Computed properties of W3MoRh2 (Fmm2)

The starting structure is that of Ta3MoCo2 (Fmm2), with Co replaced by Rh and Ta replaced by W.

How was it computed?
We optimised the atoms and lattice with plane-wave r2SCAN, keeping the symmetry. For comparison we relaxed it with the hybrid HSE06.

Computing times, on virtual CPUs of a shared AMD EPYC server
Method | k-points | One run
r2SCAN | 10×10×10 | 1.9 min on 1 CPU
r2SCAN+SOC | 10×10×10 | 2.9 min on 2 CPUs
HSE06 | 8×8×8 | 63 s on 6 CPUs
PBEsol+DMFT (w2dynamics) | 8×8×8 | not given
One run is the wall time to compute the 6-atom cell from scratch, at fixed geometry with those k-points, plus any analysis of its bands, orbitals and charges, which differs between methods. DMFT's k-points and times are for primitive cells, which can have fewer atoms, and one run covers its bands and all the iterations of its loop.

The plasma energy is the unscreened one, from the bands' slopes on the Fermi surface, which was sampled on a fine grid of its own, and not on the k-mesh. It is not the plasmon's energy, which is shifted by transitions between bands. Among metals that have been measured, Drude fits to optical data mostly come within 10% of such values for simple and noble metals. They are up to about 40% lower for transition metals and their compounds, and lower still for strongly correlated ones. The mean over directions is a root mean square. Spin-orbit coupling can matter with W: in tests on metals with 5d elements, it lowered the plasma energy by 5% typically and 17% at most. The product ρλ of resistivity and mean free path follows from the Fermi surface alone, which was sampled on a fine grid of its own, and not on the k-mesh. It assumes one mean free path λ for all electrons, and gives neither ρ nor λ by itself. The smaller it is, the less resistivity a thin film's or wire's surfaces add. As a guide to real films it is rough: among metals that have been measured, fits to resistivity against thickness match it for some, and are larger for most, at times tenfold. The mean over directions is a harmonic one. Spin-orbit coupling can matter with W: in tests on W and Pt, it raised ρλ by 10 to 25%. HSE06 tends to make a metal's bands too wide and its moments too large, so a GGA is often nearer to measurement.

Where are the atoms?
{"space_group": "Fmm2 (No. 42)", "abc_angstrom": [5.027, 8.646, 8.658], "angles": [90, 90, 90], "sites": [["Mo", "4a", 0, 0, 0.8552], ["Rh", "8b", 0.25, 0.25, 0.25], ["W", "4a", 0, 0, 0.1439], ["W", "8c", 0, 0.3523, 0.0004]]}

What does the calculation predict?
Formation energy (eV/atom): r2SCAN gives 0.176, HSE06 gives 0.147
Volume per atom (Å³): r2SCAN gives 15.68, HSE06 gives 15.50
Drude plasma energy (mean over directions), in eV: r2SCAN gives 4.29
Resistivity times mean free path, ρλ (mean over directions), in 10⁻¹⁶ Ω m²: r2SCAN gives 9.9

It has no band gap in r2SCAN. It has none in HSE06 either. Dynamical mean-field theory (PBEsol+DMFT in w2dynamics; U = 3.2 eV and J = 0.53 eV on Mo d; U = 4.5 eV and J = 0.67 eV on Rh d) describes the paramagnet at 600 K. Such results depend on U and J. The paramagnet is a Fermi liquid. It has a mass enhancement of 1.0 and no large unscreened d moment.

What is known of its stability?
At 0 K, the machine-learned potential PET-MAD-S 1.6 finds no imaginary vibration in a supercell of 48 atoms. In r2SCAN it is unstable against its elements.